Relaxed structures: KLuS2

In KLuS2, every K atom was replaced by Na or Cs. Each began in the structure of KLuS2, and the atoms and the lattice relaxed within its symmetry.

KLuS2 (R-3m), relaxed in PBE (VASP):
{"group": "R-3m", "cell": {"a": 3.976, "c": 22.065}, "sites": [["K", "3a", 0, 0, 0], ["Lu", "3b", 0, 0, 0.5], ["S", "6c", 0, 0, 0.2329]]}

KLuS2 (R-3m), relaxed in PBE+D3 (CP2K):
{"group": "R-3m", "cell": {"a": 3.936, "c": 21.87}, "sites": [["K", "3a", 0, 0, 0], ["Lu", "3b", 0, 0, 0.5], ["S", "6c", 0, 0, 0.2332]]}

NaLuS2 (R-3m), relaxed in PBE (VASP):
{"group": "R-3m", "cell": {"a": 3.906, "c": 20.023}, "sites": [["Lu", "3b", 0, 0, 0.5], ["Na", "3a", 0, 0, 0], ["S", "6c", 0, 0, 0.2411]]}

NaLuS2 (R-3m), relaxed in PBE+D3 (CP2K):
{"group": "R-3m", "cell": {"a": 3.874, "c": 19.661}, "sites": [["Lu", "3b", 0, 0, 0.5], ["Na", "3a", 0, 0, 0], ["S", "6c", 0, 0, 0.2417]]}

CsLuS2 (R-3m), relaxed in PBE (VASP):
{"group": "R-3m", "cell": {"a": 4.033, "c": 24.111}, "sites": [["Cs", "3a", 0, 0, 0], ["Lu", "3b", 0, 0, 0.5], ["S", "6c", 0, 0, 0.2263]]}

CsLuS2 (R-3m), relaxed in PBE+D3 (CP2K):
{"group": "R-3m", "cell": {"a": 3.991, "c": 23.985}, "sites": [["Cs", "3a", 0, 0, 0], ["Lu", "3b", 0, 0, 0.5], ["S", "6c", 0, 0, 0.2264]]}
